Relaxed structures: NbMo

The Nb and Mo atoms of NbMo were arranged in different patterns on the sites that they share. All patterns used one cell of 8 atoms, and the atoms and the lattice relaxed.

NbMo (Pm-3m), relaxed in LDA (Quantum ESPRESSO):
{"group": "Pm-3m", "cell": {"a": 3.175}, "sites": [["Mo", "1a", 0, 0, 0], ["Nb", "1b", 0.5, 0.5, 0.5]]}

NbMo (R-3m), relaxed in LDA (Quantum ESPRESSO):
{"group": "R-3m", "cell": {"a": 8.995, "c": 5.47}, "sites": [["Mo", "3a", 0, 0, 0], ["Mo", "9d", 0, 0.5, 0.5], ["Nb", "3b", 0, 0, 0.5], ["Nb", "9e", 0, 0.5, 0]]}
